Computed properties of Pb2AlNbO6 (Fm-3m)

This crystal was modelled from Sr2AlNbO6 (Fm-3m) by replacing Sr by Pb.

VASP relaxed the cell in HSE06, with PBE PAW potentials (O, Al, Nb_sv, Pb_d), a 520 eV cutoff, Gaussian smearing of 0.02 eV, 25% exact exchange screened at 0.2 1/Å, and energies, forces and stresses corrected to twice the k-points along each axis by r2SCAN's change. A copy was also relaxed with r2SCAN (VASP) and the machine-learned potential SevenNet-l3i5.

Computing times, on virtual CPUs of a shared Intel Xeon server
Method | k-points | One run
HSE06 (VASP) | 3×3×3 | 6.4 min on 6 CPUs
r2SCAN (VASP) | 6×6×6 | 2.6 min on 1 CPU
revTPSS (VASP) | 6×6×6 | 2.3 min on 1 CPU
r2SCANh (VASP) | 3×3×3 | 2.6 min on 16 CPUs
HSE06+BSE (VASP) | 5×5×5 | 7.9 min on 16 CPUs
SevenNet-l3i5 | n/a | under 1 s on 1 CPU
One run is the wall time to compute the 10-atom cell from scratch, at fixed geometry with those k-points, plus any analysis of its bands, orbitals and charges, which differs between methods. Semilocal runs correct the energies, forces and stresses of HSE06 (VASP) and r2SCANh (VASP) for a coarse k-mesh, and a single run's time leaves them out. The time of a method with +BSE in its name includes its semilocal bands and screening, but not the run whose gap it borrows.

Spin-orbit coupling is left out of the properties listed below, though the crystal holds Pb. The HSE06 k-mesh is coarse, which can put its gap about 0.05 eV off.

Property | Method and value
Band gap (eV) | HSE06 gives 3.67, r2SCAN gives 2.94
Formation energy (eV/atom) | HSE06 gives −2.218, r2SCAN gives −2.412, SevenNet-l3i5 gives −2.090
Volume per atom (Å³) | HSE06 gives 11.99, r2SCAN gives 12.07, SevenNet-l3i5 gives 12.52
Bulk modulus (GPa) | HSE06 gives 190, r2SCAN gives 190, SevenNet-l3i5 gives 169
Harmonic-mean hole mass (m_e) | r2SCAN gives 0.45

In HSE06 the gap is indirect. Excitons were added by the Bethe-Salpeter equation (HSE06+BSE, in VASP), on r2SCAN bands moved rigidly to the gap of HSE06. The equation's k-mesh and limited bands can put its refractive index 5% off, or 10% near the absorption edge. HSE06's gap is often 1 to 3 eV too narrow in a wide-gap crystal, and about 1 eV in a thin film, which puts the excitons too low by as much, and an index up to 15% too high. In HSE06+BSE, the mean refractive index at 589 nm is 2.66.

At 0 K, PBEsol in the program VASP finds no imaginary vibration at the zone centre, though PBEsol in the program GPAW finds it unstable, with imaginary vibration at the zone centre (down to 31i cm⁻¹).

The crystal is cubic (Fm-3m). Its primitive cell in extended XYZ format, in Å:
10
Lattice="0 3.9134 3.9134 3.9134 0 3.9134 3.9134 3.9134 0" pbc="T T T"
O 1.931 3.913 3.913
O 5.896 3.913 3.913
O 3.913 1.931 3.913
O 3.913 5.896 3.913
O 3.913 3.913 1.931
O 3.913 3.913 5.896
Al 0 0 0
Pb 1.957 1.957 1.957
Pb 5.87 5.87 5.87
Nb 3.913 3.913 3.913